Crystal record: KBH8O7 (P-1)

This crystal was built from NaBH8O7 (P-1) by replacing Na by K.

The geometry is from PBE+D3(BJ) (VASP, 520 eV cutoff) under symmetry constraints. Single-point runs followed with the hybrid HSE06@PBE (GPAW). Values from the machine-learned potential MACE-MPA-0+D3(BJ) follow a separate relaxation.

Computing times, on virtual CPUs of a shared server
Method | k-points | One run
PBE+D3(BJ) (VASP) | 4×4×3 | not given
r2SCAN+D3(BJ) (VASP) | 4×4×3 | not given
HSE06@PBE (GPAW) | 2×2×2 | 2.7 min on 8 CPUs
MACE-MPA-0+D3(BJ) | n/a | 1.2 s on 1 CPU
One run is the wall time to compute the 34-atom cell from scratch, at fixed geometry with those k-points, plus any analysis of its bands, orbitals and charges, which differs between methods.

Triclinic, P-1 (No. 2), with a = 6.897 Å, b = 7.194 Å, c = 7.557 Å, α = 71.6°, β = 81.5°, γ = 64.3°
H 2i (0.195, 0.068, 0.365), 2i (0.176, 0.849, 0.384), 2i (0.581, 0.185, 0.291), 2i (0.259, 0.064, 0.652), 2i (0.150, 0.451, 0.828), 2i (0.645, 0.495, 0.207), 2i (0.182, 0.514, 0.093), 2i (0.477, 0.327, 0.504)
B 2i (0.184, 0.480, 0.376)
O 2i (0.755, 0.053, 0.690), 2i (0.684, 0.066, 0.240), 2i (0.722, 0.566, 0.111), 2i (0.095, 0.582, 0.191), 2i (0.419, 0.398, 0.377), 2i (0.132, 0.288, 0.477), 2i (0.105, 0.635, 0.491)
K 1a (0, 0, 0), 1d (1/2, 0, 0)

Property | PBE+D3(BJ) | HSE06@PBE | MACE-MPA-0+D3(BJ)
Band gap (eV) | 3.93 | 6.25 | n/a
Formation energy (eV/atom) | −1.279 | n/a | −1.432
Volume per atom (Å³) | 9.42 | n/a | 9.69
Bulk modulus (GPa) | n/a | n/a | 21

In PBE+D3(BJ) the gap is nearly direct; the valence edge is mainly O p; the conduction edge is mainly O p.

At 0 K, MACE-MPA-0+D3(BJ) finds it unstable, with imaginary vibration at the zone centre (down to 29i cm⁻¹).